Relaxed structures: SnPtSSe3

The amount of Al in SnPtSSe3 was varied, by putting it in place of one Sn atom in cells of 48 and 24 atoms. In each cell the atoms and the lattice relaxed.

SnPtSSe3 (Pm), relaxed in r2SCAN+D3(BJ) (VASP):
{"group": "Pm", "cell": {"a": 5.695, "b": 3.735, "c": 6.437, "beta": 91.47}, "sites": [["Pt", "1a", 0.0035, 0, 0.9973], ["S", "1b", 0.2221, 0.5, 0.8567], ["Se", "1a", 0.2702, 0, 0.3192], ["Se", "1a", 0.7344, 0, 0.6799], ["Se", "1b", 0.7641, 0.5, 0.1418], ["Sn", "1b", 0.0057, 0.5, 0.505]]}

SnPtSSe3 (Pm), relaxed in LDA (SIESTA) (doubtful: it relaxed to a cell whose proportions differ from the given one's by over 8%):
{"group": "Pm", "cell": {"a": 5.263, "b": 3.751, "c": 6.484, "beta": 91.12}, "sites": [["Pt", "1a", 0.0074, 0, 0.9956], ["S", "1b", 0.2384, 0.5, 0.8576], ["Se", "1a", 0.2947, 0, 0.3176], ["Se", "1a", 0.7101, 0, 0.6826], ["Se", "1b", 0.7453, 0.5, 0.1414], ["Sn", "1b", 0.0041, 0.5, 0.5051]]}

Al substituting for Sn in SnPtSSe3 (Pm), 12.5% Al, relaxed in r2SCAN+D3(BJ) (VASP):
48
Lattice="11.1376 0 -0.0793 -5.5218 -7.4689 -6.3855 -5.5218 7.4689 -6.3855" pbc="T T T"
Se -3.961 -0.005 -10.789
Se 1.568 0.093 -10.76
Sn -5.47 -1.883 -9.566
Sn 0.103 -1.816 -9.607
Sn -5.469 1.867 -9.568
Al 0.107 1.867 -9.578
Se -1.439 -3.721 -8.462
Se -1.4 0.089 -8.524
Se -1.4 3.646 -8.524
Se -7.01 -3.745 -8.392
Se -7.011 -0.005 -8.418
Se -7.011 3.739 -8.418
S 1.266 1.867 -7.487
S 1.314 -5.602 -7.36
S 1.31 -1.863 -7.367
S 1.31 5.597 -7.367
S -4.257 -5.602 -7.308
S -4.249 -1.878 -7.321
S -4.248 1.867 -7.329
S -4.249 5.612 -7.321
Pt 0.063 0.014 -6.473
Pt 0.063 3.721 -6.473
Pt -5.495 -7.454 -6.374
Pt -5.495 -3.749 -6.374
Pt 0.064 -3.729 -6.445
Pt -5.496 -0.005 -6.405
Pt -5.496 3.74 -6.405
Se -1.307 -5.602 -5.493
Se -1.305 -1.855 -5.501
Se 4.275 -1.872 -5.53
Se -1.3 1.867 -5.51
Se 4.271 1.867 -5.54
Se -1.305 5.59 -5.501
Se 4.275 5.606 -5.53
Se 4.33 -5.602 -5.394
Se 7.09 -3.828 -4.375
Se 1.561 -3.729 -4.403
Se 1.56 0.011 -4.422
Se 7.13 -0.013 -4.439
Se 1.56 3.724 -4.422
Se 7.13 3.747 -4.439
Sn 0.052 -1.851 -3.18
Sn 5.625 -1.918 -3.222
Sn 0.05 1.867 -3.18
Sn 5.623 1.867 -3.221
Se 4.083 -0.014 -2.077
Se -1.489 0.01 -2.007
Pt 5.585 -0.005 -0.06

Al substituting for Sn in SnPtSSe3 (Pm), 12.5% Al, relaxed in PBE+D3(BJ) (VASP):
48
Lattice="10.5604 0 -0.0676 -5.2428 -7.5173 -6.4442 -5.2428 7.5173 -6.4442" pbc="T T T"
Se -3.682 -0.007 -10.897
Se 1.555 0.103 -10.853
Sn 0.082 -1.828 -9.684
Sn -5.197 1.879 -9.651
Al 0.092 1.879 -9.654
Sn -5.199 -1.895 -9.649
Se -1.415 0.101 -8.59
Se -1.415 3.658 -8.59
Se -6.74 -3.77 -8.455
Se -1.461 -3.744 -8.522
Se -6.738 -0.005 -8.482
Se -6.738 3.764 -8.482
S 1.253 1.879 -7.551
S -3.985 -5.638 -7.369
S 1.298 -5.638 -7.413
S -3.976 -1.896 -7.38
S 1.293 -1.873 -7.425
S -3.973 1.879 -7.389
S 1.293 5.632 -7.425
S -3.976 5.655 -7.38
Pt 0.058 -3.753 -6.501
Pt -5.209 -0.006 -6.465
Pt 0.058 0.015 -6.53
Pt 0.058 3.744 -6.53
Pt -5.209 3.765 -6.465
Pt -5.213 -7.5 -6.433
Pt -5.213 -3.776 -6.433
Se -1.31 -1.863 -5.552
Se 3.981 -1.884 -5.575
Se -1.305 1.879 -5.559
Se 3.979 1.879 -5.589
Se -1.31 5.622 -5.552
Se 3.981 5.642 -5.575
Se -1.311 -5.638 -5.544
Se 4.033 -5.638 -5.428
Se 1.561 -3.752 -4.452
Se 1.561 0.013 -4.473
Se 6.843 -0.015 -4.477
Se 1.561 3.746 -4.473
Se 6.843 3.773 -4.477
Se 6.797 -3.862 -4.408
Sn 0.043 -1.863 -3.204
Sn 5.325 -1.93 -3.239
Sn 0.041 1.879 -3.203
Sn 5.323 1.879 -3.238
Se 3.782 -0.015 -2.078
Se -1.498 0.011 -2.011
Pt 5.301 -0.006 -0.057

Al substituting for Sn in SnPtSSe3 (Pm), 12.5% Al, relaxed in LDA (SIESTA):
48
Lattice="10.4605 0 -0.0556 -5.2 -7.4885 -6.4342 -5.2 7.4885 -6.4342" pbc="T T T"
Se -3.641 -0.007 -10.875
Se 1.544 0.104 -10.825
Sn 0.066 -1.823 -9.662
Sn -5.166 -1.888 -9.632
Sn -5.162 1.872 -9.634
Al 0.078 1.872 -9.632
Se -1.428 0.104 -8.564
Se -1.428 3.641 -8.564
Se -1.475 -3.73 -8.495
Se -6.703 -0.005 -8.461
Se -6.703 3.749 -8.461
Se -6.706 -3.756 -8.433
S 1.248 1.872 -7.526
S -3.944 -5.616 -7.35
S 1.291 -5.616 -7.389
S -3.935 -1.89 -7.361
S 1.285 -1.865 -7.401
S -3.931 1.872 -7.37
S -3.935 5.635 -7.361
S 1.285 5.609 -7.401
Pt 0.065 -3.738 -6.494
Pt -5.154 -0.006 -6.464
Pt 0.065 0.014 -6.522
Pt 0.065 3.73 -6.522
Pt -5.154 3.75 -6.464
Pt -5.159 -7.472 -6.432
Pt -5.159 -3.761 -6.432
Se 3.917 -1.876 -5.557
Se 3.916 1.872 -5.57
Se 3.917 5.62 -5.557
Se -1.323 -5.616 -5.532
Se -1.323 -1.856 -5.542
Se -1.318 1.872 -5.545
Se -1.323 5.6 -5.542
Se 3.967 -5.616 -5.411
Se 1.559 0.013 -4.462
Se 6.792 -0.016 -4.46
Se 1.559 3.732 -4.462
Se 6.792 3.76 -4.46
Se 6.744 -3.848 -4.391
Se 1.559 -3.737 -4.441
Sn 0.034 -1.856 -3.198
Sn 5.266 -1.922 -3.228
Sn 0.033 1.872 -3.197
Sn 5.266 1.872 -3.225
Se 3.725 -0.015 -2.061
Se -1.506 0.012 -1.999
Pt 5.265 -0.006 -0.06

Al substituting for Sn in SnPtSSe3 (Pm), 25% Al, relaxed in r2SCAN+D3(BJ) (VASP):
24
Lattice="-5.4489 0 -6.3667 5.5488 0 -6.4529 5.4989 -7.4512 -0.0431" pbc="T T T"
Se 4.3 -5.588 -11.797
Se 7.059 -7.357 -10.779
Se 1.611 -3.72 -10.82
Al 5.611 -5.588 -9.596
Sn 0.104 -1.825 -9.584
Se 4.109 -7.36 -8.548
Se 4.109 -3.817 -8.548
S 6.784 -5.588 -7.511
S 1.3 -5.588 -7.325
S 1.316 -1.876 -7.344
Pt 5.581 -7.442 -6.503
Pt 5.581 -3.735 -6.503
Pt 0.061 -7.443 -6.402
Pt 0.061 -3.734 -6.402
Se 4.216 -5.588 -5.545
Se 4.204 -1.882 -5.529
Se -1.295 -1.844 -5.486
Se 1.561 -0.006 -4.41
Se 1.51 -3.82 -4.326
Sn 5.551 -5.588 -3.216
Sn 0.055 -1.901 -3.174
Se 4.013 -3.718 -2.057
Se -1.486 -0.007 -2.014
S 1.266 -1.849 -0.934

Al substituting for Sn in SnPtSSe3 (Pm), 25% Al, relaxed in PBE+D3(BJ) (VASP):
24
Lattice="-5.2346 0 -6.4274 5.2751 0 -6.4671 5.2548 -7.4989 -0.0198" pbc="T T T"
Se 4 -5.624 -11.835
Se 1.564 -3.742 -10.902
Se 6.771 -7.395 -10.823
Al 5.324 -5.624 -9.625
Sn 0.054 -1.837 -9.638
Se 3.823 -7.395 -8.572
Se 3.823 -3.853 -8.572
S 6.509 -5.624 -7.535
S 1.263 -5.624 -7.362
S 1.281 -1.891 -7.384
Pt 5.312 -7.489 -6.523
Pt 5.312 -3.759 -6.523
Pt 0.036 -7.49 -6.438
Pt 0.036 -3.758 -6.438
Se 3.946 -5.624 -5.56
Se -1.321 -1.854 -5.522
Se 3.934 -1.896 -5.542
Se 1.544 -0.008 -4.455
Se 1.496 -3.854 -4.356
Sn 5.286 -5.624 -3.209
Sn 0.034 -1.912 -3.191
Se 3.756 -3.74 -2.026
Se -1.499 -0.01 -2.006
S 1.26 -1.859 -0.937

Al substituting for Sn in SnPtSSe3 (Pm), 25% Al, relaxed in LDA (SIESTA):
24
Lattice="-5.2085 0 -6.4185 5.2249 0 -6.4378 5.2167 -7.4685 -0.0096" pbc="T T T"
Se 3.931 -5.601 -11.792
Se 1.547 -3.725 -10.871
Se 6.717 -7.363 -10.778
Al 5.263 -5.601 -9.589
Sn 0.031 -1.831 -9.611
Se 3.764 -7.363 -8.531
Se 3.764 -3.84 -8.531
S 6.459 -5.601 -7.499
S 1.267 -1.884 -7.357
S 1.253 -5.601 -7.335
Pt 5.275 -7.459 -6.502
Pt 5.275 -3.744 -6.502
Pt 0.039 -7.46 -6.427
Pt 0.039 -3.743 -6.427
Se 3.889 -5.601 -5.533
Se 3.876 -1.89 -5.518
Se -1.341 -1.844 -5.508
Se 1.539 -0.009 -4.443
Se 1.492 -3.839 -4.341
Sn 5.238 -5.601 -3.191
Sn 0.022 -1.903 -3.183
Se 3.709 -3.725 -2.001
Se -1.508 -0.009 -1.992
S 1.259 -1.85 -0.929
